Crystal record: Hf5NiSn3 (P63/mcm)

The starting structure is Materials Project mp-1212523.

VASP relaxed the atoms and the lattice in PBE, with PBE PAW potentials (Ni_pv, Sn_d, Hf_pv), a 520 eV cutoff, Gaussian smearing of 0.1 eV and 4×4×5 k-points along the computed cell's own vectors. The spins are collinear and spin–orbit coupling is left out, so no moment has an orbital part. An atom's moment is the part within a sphere round it, so the atoms' moments needn't add up to the cell's.

Computing times, on virtual CPUs of a shared Intel Xeon server
Method | k-points | Work | Runs | Total CPU time
PBE (VASP) | 4×4×5 | 1 cell of 18 atoms, relaxed | 4 | 2.7 h
A total includes any relaxation, mostly from another method's geometry, and further runs for band edges, spin states, other properties or references, whose cells and meshes can differ.

The PBE formation energy is against the pure elements, each relaxed by the same method, and has no fitted corrections. In a test on known compounds, such values lay typically 0.05 eV per atom from measured enthalpies, and over 0.18 in one case of ten. It doesn't show whether the crystal is stable against other compounds.

The crystal is hexagonal, P63/mcm (No. 193), with a = 8.576 Å, c = 5.803 Å. These and the sites are of the conventional cell, and the computed one has 18 atoms.

Element | Site | Position | Spin moment in PBE (μB)
Ni | 2b | 0, 0, 0 | 0.00
Sn | 6g | 0, 0.6073, 1/4 | 0.00
Hf | 6g | 0, 0.2528, 1/4 | 0.00
Hf | 4d | 1/3, 2/3, 0 | 0.00

Net spin moment of the 18-atom cell: PBE gives 0.00 μB
Formation energy: PBE gives −0.420 eV/atom
Volume: PBE gives 20.54 Å³ per atom

In PBE the state given has no atom with a moment of 0.1 μB or more, and no gap or one of under 0.1 eV. Its spins started with sizes of 1.5 μB on Ni. The crystal was first relaxed from a start with parallel spins, and one other pattern of signs was then tried at that geometry. That ended with much the same moments as the first. An order that wasn't tried may lie lower. The relaxation kept the symmetry of the atoms and their starting spins. Any distortions of under 0.02 Å were then averaged out.